Relaxed structures: Sc5InN6

In Sc5InN6, every In atom was replaced by Al, Ga or Y. Each began in the structure of Sc5InN6, and the atoms and the lattice relaxed within its symmetry.

Sc5InN6 (P4/mmm), relaxed in vdW-DF-cx (SIESTA):
{"group": "P4/mmm", "cell": {"a": 3.195, "c": 13.614}, "sites": [["In", "1c", 0.5, 0.5, 0], ["N", "1a", 0, 0, 0], ["N", "1d", 0.5, 0.5, 0.5], ["N", "2g", 0, 0, 0.3356], ["N", "2h", 0.5, 0.5, 0.1747], ["Sc", "1b", 0, 0, 0.5], ["Sc", "2g", 0, 0, 0.1711], ["Sc", "2h", 0.5, 0.5, 0.3361]]}

Sc5AlN6 (P4/mmm), relaxed in PBEsol (VASP):
{"group": "P4/mmm", "cell": {"a": 3.134, "c": 13.186}, "sites": [["Al", "1c", 0.5, 0.5, 0], ["N", "1a", 0, 0, 0], ["N", "1d", 0.5, 0.5, 0.5], ["N", "2g", 0, 0, 0.3302], ["N", "2h", 0.5, 0.5, 0.1564], ["Sc", "1b", 0, 0, 0.5], ["Sc", "2g", 0, 0, 0.1595], ["Sc", "2h", 0.5, 0.5, 0.3297]]}

Sc5GaN6 (P4/mmm), relaxed in PBEsol (VASP):
{"group": "P4/mmm", "cell": {"a": 3.146, "c": 13.277}, "sites": [["Ga", "1c", 0.5, 0.5, 0], ["N", "1a", 0, 0, 0], ["N", "1d", 0.5, 0.5, 0.5], ["N", "2g", 0, 0, 0.3315], ["N", "2h", 0.5, 0.5, 0.162], ["Sc", "1b", 0, 0, 0.5], ["Sc", "2g", 0, 0, 0.1613], ["Sc", "2h", 0.5, 0.5, 0.3313]]}

Sc5YN6 (P4/mmm), relaxed in vdW-DF-cx (SIESTA):
{"group": "P4/mmm", "cell": {"a": 3.23, "c": 13.644}, "sites": [["N", "1a", 0, 0, 0], ["N", "1d", 0.5, 0.5, 0.5], ["N", "2g", 0, 0, 0.3367], ["N", "2h", 0.5, 0.5, 0.1756], ["Sc", "1b", 0, 0, 0.5], ["Sc", "2g", 0, 0, 0.175], ["Sc", "2h", 0.5, 0.5, 0.3372], ["Y", "1c", 0.5, 0.5, 0]]}

Sc5GaN6 (P4/mmm), held on the lattice of Sc5InN6, relaxed in PBEsol (VASP):
{"group": "P4/mmm", "cell": {"a": 3.182, "c": 13.566}, "sites": [["Ga", "1c", 0.5, 0.5, 0], ["N", "1a", 0, 0, 0], ["N", "1d", 0.5, 0.5, 0.5], ["N", "2g", 0, 0, 0.3316], ["N", "2h", 0.5, 0.5, 0.1621], ["Sc", "1b", 0, 0, 0.5], ["Sc", "2g", 0, 0, 0.1609], ["Sc", "2h", 0.5, 0.5, 0.3314]]}
